Relaxed structures: Li4CaN2

Films of Li4CaN2 with (110) faces were cut to different thicknesses. Each has the bulk's composition, and bare surfaces. Indices refer to the conventional cell of the ordered crystal (I41/amd). The in-plane lattice was held at the bulk's, and all atoms relaxed.

The (110) surface of Li4CaN2 (I41/amd), 4.0 Å film, relaxed in PBEsol (VASP):
21
Lattice="5.2869 0 0 -2.6434 12.6554 0 0 0 15.6406" pbc="T T F"
Li 3.641 7.703 5.251
Li 0.324 11.28 5.251
Ca 3.304 3.164 6.719
Li 1.468 6.636 6.812
Li 2.497 12.347 6.812
N 3.265 7.59 6.984
N 0.7 11.393 6.984
N 1.983 1.851 7.82
N -0.661 4.477 7.82
Li -0.661 6.393 7.82
Li 1.983 8.502 7.82
Ca -0.661 9.492 7.82
Li 1.983 10.481 7.82
Li -0.661 12.59 7.82
N 0.7 7.59 8.657
N -2.022 11.393 8.657
Li 2.497 6.636 8.829
Li 1.468 12.347 8.829
Ca 0.661 3.164 8.922
Li 0.324 7.703 10.389
Li -1.646 11.28 10.389

The (110) surface of Li4CaN2 (I41/amd), 5.3 Å film, relaxed in PBEsol (VASP):
28
Lattice="5.2869 0 0 -2.6434 12.6554 0 0 0 16.9609" pbc="T T F"
Li 0.72 1.477 5.87
Li 0.602 4.851 5.87
Li 1.223 8.754 6.448
Li 2.742 10.229 6.448
Li 3.803 6.664 6.666
Li 0.162 12.319 6.666
N 2.945 8.299 7.246
N 1.021 10.684 7.246
N 1.749 1.327 7.355
N -0.427 5 7.355
Ca 3.304 3.164 7.808
Li 1.183 6.553 8.049
Li -2.505 12.43 8.049
Ca -0.661 9.492 8.331
Ca 0.661 3.164 8.63
Li 2.505 0.225 8.912
Li -1.183 6.103 8.912
Ca 1.983 9.492 9.153
N 0.427 7.655 9.606
N -1.749 11.328 9.606
N 4.266 1.972 9.715
N 2.342 4.356 9.715
Li 5.125 0.336 10.295
Li 1.483 5.992 10.295
Li 2.545 2.427 10.513
Li 4.064 3.901 10.513
Li -0.602 7.805 11.091
Li -0.72 11.178 11.091

The (110) surface of Li4CaN2 (I41/amd), 6.6 Å film, relaxed in PBEsol (VASP):
35
Lattice="5.2869 0 0 -2.6434 12.6554 0 0 0 18.2812" pbc="T T F"
Ca 3.304 3.164 6.533
Li -0.298 6.376 6.574
Li -1.024 12.607 6.574
N 3.471 7.595 7.035
N 0.494 11.388 7.035
Li 3.691 0.454 7.125
Li 2.917 5.874 7.125
Li 1.803 8.124 7.576
Li 2.162 10.859 7.576
Ca -0.661 9.492 7.724
N 2.089 1.667 7.766
N -0.768 4.661 7.766
Li -0.975 7.071 8.637
Li -0.347 11.913 8.637
Li 0.661 0.548 9.141
Li 3.304 1.828 9.141
Ca 0.661 3.164 9.141
Li 3.304 4.499 9.141
Li 0.661 5.78 9.141
N 0.661 7.893 9.141
N -1.983 11.09 9.141
Li 2.297 7.071 9.644
Li 1.669 11.913 9.644
N 4.519 1.667 10.516
N 2.089 4.661 10.516
Ca 1.983 9.492 10.557
Li -0.481 8.124 10.705
Li -0.841 10.859 10.705
Li 2.917 0.454 11.157
Li 3.691 5.874 11.157
N 3.137 7.595 11.246
N 0.828 11.388 11.246
Ca 3.304 3.164 11.749
Li 1.619 6.376 11.708
Li 2.346 12.607 11.708
